Relaxed structures: HfIrCu4

In HfIrCu4, one Ir atom in 4 was replaced by Co, Pd or Au. All runs used one cell of 24 atoms, in which the atoms and the lattice relaxed.

HfIrCu4 (F-43m), relaxed in SOGGA (VASP):
{"group": "F-43m", "cell": {"a": 6.742}, "sites": [["Cu", "16e", 0.1245, 0.1245, 0.6245], ["Hf", "4a", 0, 0, 0], ["Ir", "4c", 0.25, 0.25, 0.25]]}

HfIrCu4 (F-43m), relaxed in LDA (our DFT code):
{"group": "F-43m", "cell": {"a": 6.696}, "sites": [["Cu", "16e", 0.1245, 0.1245, 0.6245], ["Hf", "4a", 0, 0, 0], ["Ir", "4c", 0.25, 0.25, 0.25]]}

HfIrCu4 (F-43m), relaxed in HSE06 (our DFT code):
{"group": "F-43m", "cell": {"a": 6.832}, "sites": [["Cu", "16e", 0.1245, 0.1245, 0.6245], ["Hf", "4a", 0, 0, 0], ["Ir", "4c", 0.25, 0.25, 0.25]]}

Co substituting for Ir in HfIrCu4 (F-43m), 1 in 4, spin-polarized, relaxed in r2SCAN (our DFT code):
{"group": "P-43m", "cell": {"a": 6.795}, "sites": [["Co", "1a", 0, 0, 0], ["Cu", "4e", 0.3743, 0.3743, 0.3743], ["Cu", "12i", 0.1245, 0.1245, 0.3726], ["Hf", "4e", 0.2532, 0.2532, 0.7468], ["Ir", "3c", 0, 0.5, 0.5]]}

Co substituting for Ir in HfIrCu4 (F-43m), 1 in 4, spin-polarized, relaxed in PBEsol (GPAW):
{"group": "P-43m", "cell": {"a": 6.765}, "sites": [["Co", "1a", 0, 0, 0], ["Cu", "4e", 0.3743, 0.3743, 0.3743], ["Cu", "12i", 0.1243, 0.1243, 0.3723], ["Hf", "4e", 0.2512, 0.2512, 0.7488], ["Ir", "3c", 0, 0.5, 0.5]]}

Co substituting for Ir in HfIrCu4 (F-43m), 1 in 4, spin-polarized, relaxed in SOGGA (VASP):
{"group": "P-43m", "cell": {"a": 6.732}, "sites": [["Co", "1a", 0, 0, 0], ["Cu", "4e", 0.3743, 0.3743, 0.3743], ["Cu", "12i", 0.1245, 0.1245, 0.3725], ["Hf", "4e", 0.2511, 0.2511, 0.7489], ["Ir", "3c", 0, 0.5, 0.5]]}

Co substituting for Ir in HfIrCu4 (F-43m), 1 in 4, spin-polarized, relaxed in LDA (our DFT code):
{"group": "P-43m", "cell": {"a": 6.681}, "sites": [["Co", "1a", 0, 0, 0], ["Cu", "4e", 0.3743, 0.3743, 0.3743], ["Cu", "12i", 0.1243, 0.1243, 0.3722], ["Hf", "4e", 0.2503, 0.2503, 0.7497], ["Ir", "3c", 0, 0.5, 0.5]]}

Co substituting for Ir in HfIrCu4 (F-43m), 1 in 4, spin-polarized, relaxed in HSE06 (our DFT code):
{"group": "P-43m", "cell": {"a": 6.847}, "sites": [["Co", "1a", 0, 0, 0], ["Cu", "4e", 0.3742, 0.3742, 0.3742], ["Cu", "12i", 0.1249, 0.1249, 0.3732], ["Hf", "4e", 0.2565, 0.2565, 0.7435], ["Ir", "3c", 0, 0.5, 0.5]]}

Pd substituting for Ir in HfIrCu4 (F-43m), 1 in 4, relaxed in r2SCAN (our DFT code):
{"group": "P-43m", "cell": {"a": 6.803}, "sites": [["Cu", "4e", 0.3744, 0.3744, 0.3744], ["Cu", "12i", 0.1254, 0.1254, 0.3745], ["Hf", "4e", 0.2539, 0.2539, 0.7461], ["Ir", "3c", 0, 0.5, 0.5], ["Pd", "1a", 0, 0, 0]]}

Pd substituting for Ir in HfIrCu4 (F-43m), 1 in 4, relaxed in PBEsol (GPAW):
{"group": "P-43m", "cell": {"a": 6.785}, "sites": [["Cu", "4e", 0.3744, 0.3744, 0.3744], ["Cu", "12i", 0.1254, 0.1254, 0.3746], ["Hf", "4e", 0.2534, 0.2534, 0.7466], ["Ir", "3c", 0, 0.5, 0.5], ["Pd", "1a", 0, 0, 0]]}

Pd substituting for Ir in HfIrCu4 (F-43m), 1 in 4, relaxed in SOGGA (VASP):
{"group": "P-43m", "cell": {"a": 6.752}, "sites": [["Cu", "4e", 0.3744, 0.3744, 0.3744], ["Cu", "12i", 0.1255, 0.1255, 0.3746], ["Hf", "4e", 0.2532, 0.2532, 0.7468], ["Ir", "3c", 0, 0.5, 0.5], ["Pd", "1a", 0, 0, 0]]}

Pd substituting for Ir in HfIrCu4 (F-43m), 1 in 4, relaxed in LDA (our DFT code):
{"group": "P-43m", "cell": {"a": 6.704}, "sites": [["Cu", "4e", 0.3744, 0.3744, 0.3744], ["Cu", "12i", 0.1254, 0.1254, 0.3745], ["Hf", "4e", 0.2529, 0.2529, 0.7471], ["Ir", "3c", 0, 0.5, 0.5], ["Pd", "1a", 0, 0, 0]]}

Pd substituting for Ir in HfIrCu4 (F-43m), 1 in 4, relaxed in HSE06 (our DFT code):
{"group": "P-43m", "cell": {"a": 6.847}, "sites": [["Cu", "4e", 0.3742, 0.3742, 0.3742], ["Cu", "12i", 0.1255, 0.1255, 0.3746], ["Hf", "4e", 0.2561, 0.2561, 0.7439], ["Ir", "3c", 0, 0.5, 0.5], ["Pd", "1a", 0, 0, 0]]}

Au substituting for Ir in HfIrCu4 (F-43m), 1 in 4, relaxed in r2SCAN (our DFT code):
{"group": "P-43m", "cell": {"a": 6.816}, "sites": [["Au", "1a", 0, 0, 0], ["Cu", "4e", 0.3746, 0.3746, 0.3746], ["Cu", "12i", 0.1261, 0.1261, 0.3758], ["Hf", "4e", 0.2549, 0.2549, 0.7451], ["Ir", "3c", 0, 0.5, 0.5]]}

Au substituting for Ir in HfIrCu4 (F-43m), 1 in 4, relaxed in PBEsol (GPAW):
{"group": "P-43m", "cell": {"a": 6.799}, "sites": [["Au", "1a", 0, 0, 0], ["Cu", "4e", 0.3747, 0.3747, 0.3747], ["Cu", "12i", 0.1262, 0.1262, 0.376], ["Hf", "4e", 0.2547, 0.2547, 0.7453], ["Ir", "3c", 0, 0.5, 0.5]]}

Au substituting for Ir in HfIrCu4 (F-43m), 1 in 4, relaxed in SOGGA (VASP):
{"group": "P-43m", "cell": {"a": 6.763}, "sites": [["Au", "1a", 0, 0, 0], ["Cu", "4e", 0.3747, 0.3747, 0.3747], ["Cu", "12i", 0.1261, 0.1261, 0.3758], ["Hf", "4e", 0.2544, 0.2544, 0.7456], ["Ir", "3c", 0, 0.5, 0.5]]}

Au substituting for Ir in HfIrCu4 (F-43m), 1 in 4, relaxed in LDA (our DFT code):
{"group": "P-43m", "cell": {"a": 6.718}, "sites": [["Au", "1a", 0, 0, 0], ["Cu", "4e", 0.3747, 0.3747, 0.3747], ["Cu", "12i", 0.1261, 0.1261, 0.3758], ["Hf", "4e", 0.2544, 0.2544, 0.7457], ["Ir", "3c", 0, 0.5, 0.5]]}

Au substituting for Ir in HfIrCu4 (F-43m), 1 in 4, relaxed in HSE06 (our DFT code):
{"group": "P-43m", "cell": {"a": 6.859}, "sites": [["Au", "1a", 0, 0, 0], ["Cu", "4e", 0.3745, 0.3745, 0.3745], ["Cu", "12i", 0.1262, 0.1262, 0.3756], ["Hf", "4e", 0.2564, 0.2564, 0.7436], ["Ir", "3c", 0, 0.5, 0.5]]}
